Computed properties of HfZrNb2Ga2 (P4/mmm)

HfZrNb2Ga2 was derived from ZrNbGa (I4/mmm) by making a 1 + 1 superlattice of Zr and Hf (100) planes (on the ordered crystal's own axes).

VASP relaxed the cell in r2SCAN, with PBE PAW potentials (Ga_d, Zr_sv, Nb_sv, Hf_pv), a 450 eV cutoff, Gaussian smearing of 0.1 eV. A copy was also relaxed with PBEsol (VASP) and the machine-learned potential SevenNet-0.

Computing times, on virtual CPUs of a shared Intel Xeon server
Method | k-points | One run
r2SCAN (VASP) | 9×9×2 | not given
r2SCAN (GPAW) | 9×9×2 | 5.7 min on 6 CPUs
PBEsol (VASP) | 9×9×2 | not given
MS-B86bl (VASP) | 9×9×2 | not given
revTPSS (VASP) | 9×9×2 | not given
SevenNet-0 | n/a | under 1 s on 1 CPU
One run is the wall time to compute the 12-atom cell from scratch, at fixed geometry with those k-points, plus any analysis of its bands, orbitals and charges, which differs between methods.

The density of states is a broadened average over interpolated bands, and can be 20% or more from the value at the Fermi level itself. The k-mesh alone can make changes of about 3% in the density of states, so its trend here is hardly resolved.

data_HfZrNb2Ga2
_symmetry_space_group_name_H-M 'P4/mmm'
_symmetry_Int_Tables_number 123
_cell_length_a 3.844
_cell_length_b 3.844
_cell_length_c 15.114
_cell_angle_alpha 90
_cell_angle_beta 90
_cell_angle_gamma 90
loop_
_atom_site_label
_atom_site_fract_x
_atom_site_fract_y
_atom_site_fract_z
Ga1 0 0 0.3645
Ga2 0.5 0.5 0.1349
Hf1 0 0 0.1773
Zr1 0.5 0.5 0.3214
Nb1 0 0.5 0.5
Nb2 0 0.5 0

Property | r2SCAN | PBEsol | SevenNet-0
Formation energy (eV/atom) | −0.482 | −0.446 | −0.374
Volume per atom (Å³) | 18.61 | 18.17 | 19.08
Bulk modulus (GPa) | n/a | n/a | 113
Density of states within 0.4 eV of E_F (states/eV per atom) | 0.74 | 0.75 | n/a

It has no band gap in r2SCAN, and the states at the Fermi level are mainly Nb d and Zr d.

At 0 K, SevenNet-0 finds it unstable, with imaginary vibration in a supercell of 48 atoms (down to 50i cm⁻¹).